Crystal record: Ba2NiAs2O8 (C2/m)

The starting structure is that of Ba2CuP2O8 (C2/m), with Cu replaced by Ni, and P replaced by As.

Method
VASP relaxed the atoms and the lattice in PBE+U, with PBE PAW potentials (O, Ni_pv, As, Ba_sv_GW), a 520 eV cutoff, Gaussian smearing of 0.05 eV, U = 6.2 eV on Ni d and 5×5×3 k-points along the computed cell's own vectors. r2SCAN was run once at that geometry, with no U, from the same starting spins. The spins are collinear and spin–orbit coupling is left out, so no moment has an orbital part. An atom's moment is the part within a sphere round it, so the atoms' moments needn't add up to the cell's. In a test, such moments on V to Ni lay typically 0.2 to 0.4 μB from measured ordered moments.

Computing times, on virtual CPUs of a shared Intel Xeon server
Method | k-points | Work | Runs | Total CPU time
PBE+U (VASP) | 5×5×3 | 1 cell of 13 atoms, relaxed | 7 | 75 h
r2SCAN (VASP) | 5×5×3 | 1 cell of 13 atoms, fixed geometry | 1 | 3.3 h
A total includes any relaxation, mostly from another method's geometry, and further runs for band edges, spin states, other properties or references, whose cells and meshes can differ.

The PBE+U formation energy is against the pure elements, each relaxed by the same method but with no U on Ni. It includes the fitted corrections of Wang et al. (2021) that the Materials Project uses: −0.687 eV for each O and −2.541 eV for each Ni. In a test on known compounds, such values lay typically 0.05 eV per atom from measured enthalpies, and over 0.18 in one case of ten. It doesn't show whether the crystal is stable against other compounds.

Structure
The crystal is monoclinic, C2/m (No. 12), with a = 12.533 Å, b = 5.425 Å, c = 7.167 Å, β = 107.1°. These and the sites are of the conventional cell, and the computed one has 13 atoms.

Element | Site | Position | Spin moment in PBE+U (μB) | Spin moment in r2SCAN (μB)
O | 8j | 0.1248, 0.2562, 0.5532 | 0.03 | 0.05
O | 4i | 0.7293, 0, 0.1418 | 0.01 | 0.01
O | 4i | 0.0445, 0, 0.8377 | 0.00 | 0.00
Ni | 2d | 0, 1/2, 1/2 | 1.80 | 1.70
As | 4i | 0.1367, 0, 0.7047 | 0.00 | 0.00
Ba | 4i | 0.1723, 0, 0.2177 | 0.00 | 0.00

Results
Property | Method and value
Net spin moment of the 13-atom cell | PBE+U gives 2.00 μB, r2SCAN gives 2.00 μB
Formation energy | PBE+U gives −2.307 eV/atom
Volume | PBE+U gives 17.92 Å³ per atom

In PBE+U the state given has parallel spins, and a gap at the computed k-points. Its spins started with sizes of 3 μB on Ni. The crystal was relaxed from a start with parallel spins. No other order was tried, so the true one is left open. The relaxation kept the symmetry of the atoms and their starting spins. Any distortions of under 0.02 Å were then averaged out.